Tetragonal La2BAlO6 from first principles

La2BAlO6 was built from La2GaAlO6 (P4/mmm; itself made from LaAlO3 by substitution) by replacing Ga by B.

How was it computed?
Structure relaxed by PBEsol in the program VASP. Relaxed separately: the machine-learned potential PET-OMat-S.

Computing times, on virtual CPUs of a shared server
Method | k-points | One run
PBEsol (VASP) | 8×8×4 | 2.5 min on 1 CPU
PET-OMat-S | n/a | under 1 s on 1 CPU
One run is the wall time to compute the 10-atom cell from scratch, at fixed geometry with those k-points, plus any analysis of its bands, orbitals and charges, which differs between methods.

A machine-learned potential finds that this structure, once disturbed, distorts and gains at least 321 meV per atom.

Where are the atoms?
{"space_group": "P4/mmm (No. 123)", "abc_angstrom": [3.761, 3.761, 7.066], "angles": [90, 90, 90], "sites": [["O", "2f", 0, 0.5, 0], ["O", "2g", 0, 0, 0.2212], ["O", "2e", 0, 0.5, 0.5], ["Al", "1b", 0, 0, 0.5], ["B", "1a", 0, 0, 0], ["La", "2h", 0.5, 0.5, 0.2364]]}

Al has 6 O at 1.88 to 1.97 Å; B has 6 O at 1.56 to 1.88 Å.

What does the calculation predict?
Property | PBEsol | PET-OMat-S
Band gap (eV) | 2.90 | n/a
Formation energy (eV/atom) | −2.956 | n/a
Volume per atom (Å³) | 10.00 | 10.34
Bulk modulus (GPa) | n/a | 197
Harmonic-mean electron mass (m_e) | 0.479 | n/a

In PBEsol the gap is indirect; the valence edge is mainly O p; the conduction edge is mainly La d. The hybrid HSE06@PBE in the program GPAW has no result, as it didn't converge within the allowed steps.

What is known of its stability?
At 0 K, PET-OMat-S finds it unstable, with imaginary vibration at the zone centre (down to 739i cm⁻¹).